Relaxed structures from a DFT study of N on O's site in CeO2 (Fm-3m)

They can include metastable forms and reference structures, such as a clean host or a free molecule. Learned potentials proposed many of the starting structures, and made any amorphous part.

A periodic cell (Ce20NO39, net moment 1 μB), relaxed in DD-RSH-CAM:
60
Lattice="-2.7188 5.4377 8.1565 8.1565 5.4377 2.7188 -8.1565 5.4377 -2.7188" pbc="T T T"
N -6.795 6.801 -1.364
Ce -2.714 2.71 -0.01
Ce -5.4 5.401 -0.018
Ce -2.719 8.146 0.003
Ce -0.035 10.839 0.009
O -6.793 6.803 1.274
O -4.072 4.074 1.355
O -1.367 4.089 1.351
O 1.363 4.115 1.355
O 4.09 4.09 1.364
O -4.068 6.795 1.365
O -1.354 6.798 1.373
O 1.362 6.798 1.356
O -4.084 9.514 1.357
O -1.368 9.507 1.363
O 1.361 9.479 1.356
Ce -0.037 2.762 2.704
Ce -2.721 5.45 2.726
Ce 2.713 5.446 2.719
Ce -5.439 8.161 2.699
Ce 0.007 8.153 2.727
Ce -2.724 10.877 2.718
O -1.365 4.091 4.075
O 1.352 4.094 4.087
O -4.075 6.802 4.074
O -1.358 6.8 4.114
O 1.357 6.801 4.077
O 4.066 6.799 4.071
O 6.758 6.798 4.072
O -9.516 9.512 4.068
O -6.794 9.522 4.076
O -4.075 9.514 4.075
O -1.358 9.521 4.073
O 1.364 9.511 4.083
O -4.076 12.235 4.074
O -1.366 12.241 4.077
Ce 2.721 8.156 5.435
Ce -5.426 10.877 5.432
Ce 0.002 10.882 5.41
Ce -2.713 13.592 5.434
Ce 0.004 5.444 5.458
Ce -2.711 8.16 5.452
O -4.085 6.795 6.787
O 1.372 6.803 6.79
O -6.783 9.508 6.787
O -4.066 9.514 6.792
O -1.345 9.532 6.782
O 1.373 9.53 6.793
O 4.082 9.52 6.794
O -6.752 12.235 6.795
O -4.059 12.235 6.799
O -1.349 12.239 6.793
O 1.364 12.24 6.756
O -1.358 6.803 6.875
Ce -2.707 10.882 8.15
Ce 2.727 10.888 8.144
Ce -0.001 13.592 8.143
Ce 0.045 8.2 8.163
O 4.077 9.508 9.512
O 1.358 12.237 9.495

A periodic cell (Ce20NO39, charge -1), relaxed in DD-RSH-CAM:
60
Lattice="-2.7188 5.4377 8.1565 8.1565 5.4377 2.7188 -8.1565 5.4377 -2.7188" pbc="T T T"
N -6.797 6.8 -1.363
Ce 0.032 0.038 0.028
Ce -2.731 2.732 -0.002
Ce -5.47 5.476 -0.034
Ce -2.708 8.17 -0.006
O -1.364 4.086 1.337
O -1.357 6.8 1.345
O -4.077 4.078 1.366
O 1.359 4.122 1.356
O 4.081 4.086 1.376
O -6.795 6.797 1.406
O -4.07 6.82 1.358
O 1.359 6.8 1.356
O 4.076 6.799 1.366
O -4.072 9.528 1.362
O -1.361 9.519 1.374
O 1.359 9.479 1.356
Ce 0.031 2.686 2.683
Ce -2.72 5.433 2.704
Ce 2.716 5.442 2.719
Ce -5.435 8.156 2.717
Ce -0.003 8.158 2.713
Ce -2.72 10.882 2.719
O -1.369 4.085 4.076
O 1.376 4.081 4.076
O -4.078 6.794 4.074
O -1.367 6.796 4.053
O 1.349 6.8 4.073
O 4.056 6.805 4.082
O 6.747 6.803 4.076
O -9.496 9.514 4.072
O -6.791 9.511 4.068
O -4.079 9.519 4.076
O -1.366 9.51 4.081
O 1.339 9.514 4.079
O -4.079 12.243 4.075
O -1.361 12.218 4.084
Ce -0.002 5.43 5.422
Ce -2.722 8.155 5.433
Ce 2.708 8.167 5.435
Ce -5.437 10.882 5.432
Ce 0.002 10.868 5.446
Ce -2.708 13.604 5.434
O -1.362 6.797 6.743
O -4.088 6.82 6.792
O 1.36 6.781 6.785
O -6.796 9.518 6.776
O -4.084 9.527 6.787
O -1.377 9.519 6.792
O 1.37 9.523 6.792
O 4.078 9.519 6.794
O -6.747 12.24 6.791
O -4.057 12.242 6.787
O -1.349 12.238 6.795
O 1.365 12.234 6.816
Ce -0.031 8.124 8.185
Ce -2.716 10.88 8.15
Ce 2.719 10.871 8.164
Ce 0.003 13.595 8.156
O 4.076 9.515 9.502

A periodic cell (Ce20NO39, charge +3), relaxed in DD-RSH-CAM:
60
Lattice="-2.7188 5.4377 8.1565 8.1565 5.4377 2.7188 -8.1565 5.4377 -2.7188" pbc="T T T"
O -4.27 6.771 -1.393
Ce -2.674 2.715 -0.064
Ce -2.804 8.131 0.013
Ce -5.377 5.321 0.09
O -4.087 4.066 1.321
O -6.87 6.635 1.319
O 1.377 6.881 1.331
O -1.394 9.413 1.335
O -1.423 4.037 1.361
O -1.352 6.735 1.382
O -4.073 6.773 1.369
O -4.059 9.514 1.402
O 1.353 9.746 1.355
O 1.351 3.996 1.465
N 1.935 3.336 2.585
Ce -2.709 5.418 2.727
Ce 2.858 5.542 2.691
Ce 0.013 8.128 2.734
Ce -2.732 10.773 2.731
Ce -0.267 2.663 2.794
Ce -5.385 8.073 2.754
O 1.401 3.97 3.756
O -6.809 9.533 3.923
O -4.071 6.778 4.043
O 4.189 6.791 4.046
O -1.366 4.066 4.106
O 1.407 6.697 4.084
O 7 6.715 4.055
O 1.377 9.386 4.056
O -9.539 9.464 4.066
O -4.086 9.451 4.106
O -1.355 9.502 4.084
O -4.117 12.165 4.072
O -1.455 12.207 4.087
O -1.343 6.797 4.17
Ce 2.757 8.1 5.397
Ce -5.467 10.838 5.407
Ce -0.008 10.859 5.404
Ce -2.781 13.551 5.434
Ce -0.067 5.495 5.513
Ce -2.712 8.172 5.474
O -4.069 6.781 6.746
O -6.765 9.468 6.741
O 1.381 9.515 6.735
O 1.368 6.824 6.772
O -4.055 9.522 6.8
O -1.337 9.496 6.845
O 4.087 9.476 6.768
O -4.171 12.203 6.815
O -1.421 12.205 6.786
O 1.355 12.251 6.778
O -1.316 6.75 6.986
Ce 0.177 8.228 8.014
Ce -2.795 10.941 8.115
Ce 2.739 10.881 8.109
Ce -0.006 13.589 8.105
Ce -2.827 16.146 8.058
O 1.443 9.549 9.422
O 4.072 9.473 9.496
O 1.385 12.241 9.484
